Crystal record: Ba2HfTiRh2Sb4 (C222)

Ba2HfTiRh2Sb4 was modelled from BaTiRhP2 (I-4m2) by replacing 50% of the Ti by Hf in an ordered pattern, then replacing P by Sb.

How was it computed?
We optimised the atoms and lattice with plane-wave r2SCAN in our DFT code, keeping the symmetry. For comparison we relaxed it with the hybrid HSE06 (our DFT code) and PBEsol (our DFT code).

Computing times, on virtual CPUs of a shared AMD EPYC server
Method | k-points | One run
r2SCAN (our DFT code) | 6×6×6 | 3.8 min on 1 CPU
PBEsol (our DFT code) | 6×6×6 | 2.1 min on 1 CPU
mBEEF (VASP) | 6×6×6 | not given
HSE06 (our DFT code) | 6×6×6 | 1.9 min on 12 CPUs
HISS+SOC (our DFT code) | 6×6×6 | 13 min on 16 CPUs
One run is the wall time to compute the 10-atom cell from scratch, at fixed geometry with those k-points, plus any analysis of its bands, orbitals and charges, which differs between methods.

HSE06 tends to make a metal's bands too wide and its moments too large, so a GGA is often nearer to measurement. The density of states is a broadened average over interpolated bands, and can be 20% or more from the value at the Fermi level itself.

Where are the atoms?
data_Ba2HfTiRh2Sb4
_symmetry_space_group_name_H-M 'C222'
_symmetry_Int_Tables_number 21
_cell_length_a 5.979
_cell_length_b 14.989
_cell_length_c 5.979
_cell_angle_alpha 90
_cell_angle_beta 90
_cell_angle_gamma 90
loop_
_atom_site_label
_atom_site_fract_x
_atom_site_fract_y
_atom_site_fract_z
Sb1 0.243 0.1164 0.2422
Hf1 0 0.5 0.5
Ti1 0 0 0
Rh1 0 0 0.5
Rh2 0 0.5 0
Ba1 0.25 0.25 0.7471

What does the calculation predict?
Property | r2SCAN | HSE06 | PBEsol
Formation energy (eV/atom) | −0.825 | −0.845 | −0.710
Volume per atom (Å³) | 26.79 | 26.47 | 25.60
Bulk modulus (GPa) | n/a | n/a | 63
Density of states at E_F (states/eV per atom) | 0.46 | 0.36 | 0.49
Shear modulus (GPa) | n/a | n/a | 10
Debye temperature from elasticity (K) | n/a | n/a | 132

It has no band gap in r2SCAN. It has none in HSE06 or HISS+SOC either. The machine-learned potential PET-OMAD-S disagrees on the Debye temperature from elasticity, giving 167 K.

What is known of its stability?
At 0 K, r2SCAN finds no imaginary vibration at the zone centre.